Relaxed structures: CdTe

Biaxial strain was applied to CdTe in the (0001) plane. Positive strain is tensile. The atoms and the rest of the lattice relaxed, so that the only stress is the imposed one.

CdTe (P3121), relaxed in PBE+D3(BJ) (CP2K):
{"group": "P3_121", "cell": {"a": 4.48, "c": 10.455}, "sites": [["Cd", "3a", 0, 0.402, "2/3"], ["Te", "3b", 0, 0.4472, "1/6"]]}

CdTe (P3121), -1.5% biaxial strain in the (0001) plane, relaxed in PBE (GPAW):
{"group": "P3_121", "cell": {"a": 4.53, "c": 10.613}, "sites": [["Cd", "3a", 0, 0.4952, "2/3"], ["Te", "3b", 0, 0.4978, "1/6"]]}

CdTe (P3121), -1.5% biaxial strain in the (0001) plane, relaxed in PBE+D3(BJ) (CP2K):
{"group": "P3_121", "cell": {"a": 4.413, "c": 10.563}, "sites": [["Cd", "3a", 0, 0.392, "2/3"], ["Te", "3b", 0, 0.4386, "1/6"]]}

CdTe (P3121), -0.75% biaxial strain in the (0001) plane, relaxed in PBE (GPAW):
{"group": "P3_121", "cell": {"a": 4.565, "c": 10.536}, "sites": [["Cd", "3a", 0, 0.4958, "2/3"], ["Te", "3b", 0, 0.4981, "1/6"]]}

CdTe (P3121), -0.75% biaxial strain in the (0001) plane, relaxed in PBE+D3(BJ) (CP2K):
{"group": "P3_121", "cell": {"a": 4.446, "c": 10.51}, "sites": [["Cd", "3a", 0, 0.3974, "2/3"], ["Te", "3b", 0, 0.4431, "1/6"]]}

CdTe (P3121), +0.75% biaxial strain in the (0001) plane, relaxed in PBE (GPAW):
{"group": "P3_121", "cell": {"a": 4.634, "c": 10.377}, "sites": [["Cd", "3a", 0, 0.497, "2/3"], ["Te", "3b", 0, 0.4987, "1/6"]]}

CdTe (P3121), +0.75% biaxial strain in the (0001) plane, relaxed in PBE+D3(BJ) (CP2K):
{"group": "P3_121", "cell": {"a": 4.513, "c": 10.403}, "sites": [["Cd", "3a", 0, 0.4095, "2/3"], ["Te", "3b", 0, 0.4521, "1/6"]]}

CdTe (P3121), +1.5% biaxial strain in the (0001) plane, relaxed in PBE (GPAW):
{"group": "P3_121", "cell": {"a": 4.668, "c": 10.296}, "sites": [["Cd", "3a", 0, 0.4975, "2/3"], ["Te", "3b", 0, 0.4989, "1/6"]]}

CdTe (P3121), +1.5% biaxial strain in the (0001) plane, relaxed in r2SCAN (VASP):
{"group": "P3_121", "cell": {"a": 4.629, "c": 10.328}, "sites": [["Cd", "3a", 0, 0.4984, "2/3"], ["Te", "3b", 0, 0.4993, "1/6"]]}

CdTe (P3121), +1.5% biaxial strain in the (0001) plane, relaxed in PBE+D3(BJ) (CP2K):
{"group": "P3_121", "cell": {"a": 4.547, "c": 10.349}, "sites": [["Cd", "3a", 0, 0.4154, "2/3"], ["Te", "3b", 0, 0.4564, "1/6"]]}

CdTe (P3121), +1.5% biaxial strain in the (0001) plane, other dimensions held, relaxed in PBE (GPAW):
{"group": "P3_121", "cell": {"a": 4.668, "c": 10.459}, "sites": [["Cd", "3a", 0, 0.4967, "2/3"], ["Te", "3b", 0, 0.4988, "1/6"]]}

CdTe (P3121), +1.5% biaxial strain in the (0001) plane, other dimensions held, relaxed in PBE+D3(BJ) (CP2K):
{"group": "P3_121", "cell": {"a": 4.547, "c": 10.455}, "sites": [["Cd", "3a", 0, 0.4907, "2/3"], ["Te", "3b", 0, 0.4951, "1/6"]]}
